Crystal record: Ge2Se5 (C2/m)

This crystal was built from Sn2Te5 (C2/m) by replacing Sn by Ge, then replacing Te by Se.

We optimised the atoms and lattice with plane-wave HSE06 in VASP, keeping the symmetry. For comparison we relaxed it with r2SCAN (VASP), the machine-learned potential PET-OMat-S and SCAN (VASP).

Computing times, on virtual CPUs of a shared Intel Xeon server
Method | k-points | One run
HSE06 (VASP) | 4×4×4 | 8.3 min on 16 CPUs
r2SCAN (VASP) | 6×6×6 | 3.6 min on 2 CPUs
SCAN (VASP) | 6×6×6 | 4.1 min on 1 CPU
mTASK (VASP) | 6×6×6 | 7.4 min on 1 CPU
r2SCAN0 (VASP) | 4×4×4 | 6.4 min on 16 CPUs
G0W0@HSE06 (VASP) | 4×4×4 | 1.7 h on 16 CPUs
evGW0@r2SCAN (VASP) | 4×4×4 | 31 min on 16 CPUs
PET-OMat-S | n/a | under 1 s on 1 CPU
One run is the wall time to compute the 7-atom cell from scratch, at fixed geometry with those k-points, plus any analysis of its bands, orbitals and charges, which differs between methods. Semilocal runs correct the energies, forces and stresses of HSE06 (VASP) for a coarse k-mesh, and a single run's time leaves them out.

The HSE06 k-mesh is coarse, which can put its gap about 0.05 eV off.

Property | HSE06 | r2SCAN | PET-OMat-S | SCAN
Band gap (eV) | 1.55 | 1.01 | n/a | 0.84
Formation energy (eV/atom) | −0.028 | −0.042 | −0.075 | −0.047
Volume per atom (Å³) | 27.12 | 26.52 | 27.59 | 25.83
Bulk modulus (GPa) | n/a | n/a | 15 | n/a
Harmonic-mean electron mass (m_e) | n/a | 0.184 | n/a | n/a

In HSE06 the gap is indirect. The self-consistent evGW0@r2SCAN in the program VASP gives a band gap of 1.57 eV. r2SCAN0 typically makes a semiconductor's gap 0.7 eV too wide. The hybrid r2SCAN0 in the program VASP disagrees on the band gap, giving 2.28 eV. Local-orbital PBEsol in the program SIESTA disagrees on the band gap, giving 0.26 eV.

At 0 K, PET-OMat-S finds it unstable, with imaginary vibration at the zone centre (down to 40i cm⁻¹).

The crystal is monoclinic, C2/m (No. 12), with a = 13.296 Å, b = 3.755 Å, c = 9.062 Å, β = 122.9°. Its sites are Ge 4i (0.6206, 0, 0.367); Se 2a (0, 0, 0), 4i (0.1043, 0, 0.551), 4i (0.4170, 0, 0.113). Ge has 3 Se at 2.42 to 2.59 Å.